Relaxed structures: HfTiGeSi3

Biaxial strain was applied to HfTiGeSi3 in the (001) plane. Positive strain is tensile. Indices refer to the conventional cell of the ordered crystal (C2). The atoms and the rest of the lattice relaxed, so that the only stress is the imposed one.

HfTiGeSi3 (C2), -1.2% biaxial strain in the (001) plane, relaxed in PBE (VASP):
{"group": "C2", "cell": {"a": 4.929, "b": 8.453, "c": 5.071, "beta": 119.01}, "sites": [["Ge", "2b", 0, 0.5905, 0.5], ["Hf", "2a", 0, 0.4988, 0], ["Si", "2a", 0, 0.1624, 0], ["Si", "2a", 0, 0.8401, 0], ["Si", "2b", 0, 0.908, 0.5], ["Ti", "2b", 0, 0.2502, 0.5]]}

HfTiGeSi3 (C2), +1.2% biaxial strain in the (001) plane, relaxed in PBE (VASP):
{"group": "C2", "cell": {"a": 5.049, "b": 8.658, "c": 5.071, "beta": 119.84}, "sites": [["Ge", "2b", 0, 0.5903, 0.5], ["Hf", "2a", 0, 0.4984, 0], ["Si", "2a", 0, 0.1635, 0], ["Si", "2a", 0, 0.8396, 0], ["Si", "2b", 0, 0.9077, 0.5], ["Ti", "2b", 0, 0.2505, 0.5]]}

HfTiGeSi3 (C2), +2.4% biaxial strain in the (001) plane, relaxed in PBE (VASP):
{"group": "C2", "cell": {"a": 5.109, "b": 8.761, "c": 5.069, "beta": 120.23}, "sites": [["Ge", "2b", 0, 0.9102, 0.5], ["Hf", "2a", 0, 0.5017, 0], ["Si", "2a", 0, 0.161, 0], ["Si", "2a", 0, 0.8354, 0], ["Si", "2b", 0, 0.5923, 0.5], ["Ti", "2b", 0, 0.2494, 0.5]]}

HfTiGeSi3 (C2), +2.4% biaxial strain in the (001) plane, other dimensions held, relaxed in PBE (VASP):
{"group": "C2", "cell": {"a": 5.109, "b": 8.761, "c": 5.1, "beta": 120.0}, "sites": [["Ge", "2b", 0, 0.5902, 0.5], ["Hf", "2a", 0, 0.4981, 0], ["Si", "2a", 0, 0.1638, 0], ["Si", "2a", 0, 0.8394, 0], ["Si", "2b", 0, 0.9077, 0.5], ["Ti", "2b", 0, 0.2507, 0.5]]}
